Relaxed structures: MnNi

In MnNi, every Ni atom was replaced by Co or Ru. Each began in the structure of MnNi, and the atoms and the lattice relaxed within its symmetry.

MnNi (Amm2), spin-polarized, relaxed in LDA (Quantum ESPRESSO):
{"group": "Amm2", "cell": {"a": 3.961, "b": 2.41, "c": 4.177}, "sites": [["Mn", "2a", 0, 0, 0.0002], ["Ni", "2b", 0.5, 0, 0.3331]]}

MnNi (Amm2), spin-polarized, relaxed in vdW-DF-C09 (SIESTA):
{"group": "Amm2", "cell": {"a": 4.004, "b": 2.495, "c": 4.261}, "sites": [["Mn", "2a", 0, 0, 0.0005], ["Ni", "2b", 0.5, 0, 0.6662]]}

MnCo (Amm2), spin-polarized, relaxed in PBEsol (VASP):
{"group": "Amm2", "cell": {"a": 3.906, "b": 2.442, "c": 4.218}, "sites": [["Co", "2b", 0.5, 0, 0.6668], ["Mn", "2a", 0, 0, 0.9999]]}

MnCo (Amm2), spin-polarized, relaxed in LDA (Quantum ESPRESSO):
{"group": "Amm2", "cell": {"a": 3.859, "b": 2.413, "c": 4.18}, "sites": [["Co", "2b", 0.5, 0, 0.3334], ["Mn", "2a", 0, 0, 0.9999]]}

MnCo (Amm2), spin-polarized, relaxed in vdW-DF-C09 (SIESTA):
{"group": "Amm2", "cell": {"a": 3.907, "b": 2.44, "c": 4.229}, "sites": [["Co", "2b", 0.5, 0, 0.3333], ["Mn", "2a", 0, 0, 0]]}

MnRu (Amm2), relaxed in PBEsol (VASP):
{"group": "Amm2", "cell": {"a": 4.051, "b": 2.612, "c": 4.522}, "sites": [["Mn", "2a", 0, 0, 0.0001], ["Ru", "2b", 0.5, 0, 0.6665]]}

MnRu (Amm2), relaxed in LDA (Quantum ESPRESSO):
{"group": "Amm2", "cell": {"a": 4.019, "b": 2.594, "c": 4.491}, "sites": [["Mn", "2a", 0, 0, 0.0001], ["Ru", "2b", 0.5, 0, 0.6666]]}

MnRu (Amm2), relaxed in vdW-DF-C09 (SIESTA):
{"group": "Amm2", "cell": {"a": 4.062, "b": 2.617, "c": 4.533}, "sites": [["Mn", "2a", 0, 0, 0.0001], ["Ru", "2b", 0.5, 0, 0.6666]]}

MnRu (Amm2), held on the lattice of MnNi, relaxed in PBEsol (VASP):
{"group": "Amm2", "cell": {"a": 4.007, "b": 2.507, "c": 4.263}, "sites": [["Mn", "2a", 0, 0, 0.0017], ["Ru", "2b", 0.5, 0, 0.6649]]}

MnRu (Amm2), held on the lattice of MnNi, relaxed in LDA (Quantum ESPRESSO):
{"group": "Amm2", "cell": {"a": 3.961, "b": 2.411, "c": 4.178}, "sites": [["Mn", "2a", 0, 0, 0.9998], ["Ru", "2b", 0.5, 0, 0.3335]]}

MnRu (Amm2), held on the lattice of MnNi, relaxed in vdW-DF-C09 (SIESTA):
{"group": "Amm2", "cell": {"a": 4.004, "b": 2.497, "c": 4.26}, "sites": [["Mn", "2a", 0, 0, 0.0014], ["Ru", "2b", 0.5, 0, 0.6652]]}
